Orthorhombic Mg3Rh2Au from first principles

This crystal was modelled from Mg3Rh2Ni (Cmmm) by replacing Ni by Au.

Structure relaxed by r2SCAN in our DFT code. Relaxed separately: PBEsol (our DFT code).

Computing times, on virtual CPUs of a shared AMD EPYC server
Method | k-points | One run
r2SCAN (our DFT code) | 9×9×12 | 53 s on 1 CPU
PBEsol (our DFT code) | 9×9×12 | 36 s on 1 CPU
OFR2 (VASP) | 9×9×12 | not given
r2SCAN+rVV10 (our DFT code) | 9×9×12 | 49 s on 1 CPU
HSE06 (our DFT code) | 7×7×10 | 56 s on 6 CPUs
One run is the wall time to compute the 6-atom cell from scratch, at fixed geometry with those k-points, plus any analysis of its bands, orbitals and charges, which differs between methods.

The plasma energy is the unscreened one, from the bands' slopes on the Fermi surface, which was sampled on a fine grid of its own, and not on the k-mesh. It is not the plasmon's energy, which is shifted by transitions between bands. Among metals that have been measured, Drude fits to optical data mostly come within 10% of such values for simple and noble metals. They are up to about 40% lower for transition metals and their compounds, and lower still for strongly correlated ones. The mean over directions is a root mean square. Spin-orbit coupling can matter with Au: in tests on metals with 5d elements, it lowered the plasma energy by 5% typically and 17% at most. The resistivity is only the part that phonons cause in a perfect, ordered crystal, by the Boltzmann equation with harmonic phonons and no thermal expansion. In tests, half of 74 compounds measured 1.1 to 2 times r2SCAN's value, or 1.2 to 2.1 times PBEsol's, in part from their defects. A quarter measured more, carbides often several times as much, and a few about a third less than was computed. Spin-orbit coupling is left out, and can matter with Au: in tests with Ta, W, Re, Ir and Pt, leaving it out put the resistivity 4 to 36% low. The mean over directions is the inverse of the mean conductivity, and is near a polycrystal's value.

data_Mg3Rh2Au
_symmetry_space_group_name_H-M 'Cmmm'
_symmetry_Int_Tables_number 65
_cell_length_a 4.369
_cell_length_b 13.087
_cell_length_c 3.238
_cell_angle_alpha 90
_cell_angle_beta 90
_cell_angle_gamma 90
loop_
_atom_site_label
_atom_site_fract_x
_atom_site_fract_y
_atom_site_fract_z
Mg1 0 0 0
Mg2 0 0.3257 0
Au1 0 0.5 0.5
Rh1 0 0.1623 0.5

At 0 K, r2SCAN finds no imaginary vibration in a supercell of 216 atoms.

Formation energy (eV/atom): r2SCAN gives −0.576, PBEsol gives −0.513
Volume per atom (Å³): r2SCAN gives 15.43, PBEsol gives 15.29
Resistivity from phonons at 300 K (mean over directions), in μΩ cm: r2SCAN gives 4.95, PBEsol gives 5.04
Drude plasma energy (mean over directions), in eV: r2SCAN gives 5.02, PBEsol gives 4.89

It has no band gap in r2SCAN. It has none in HSE06 either.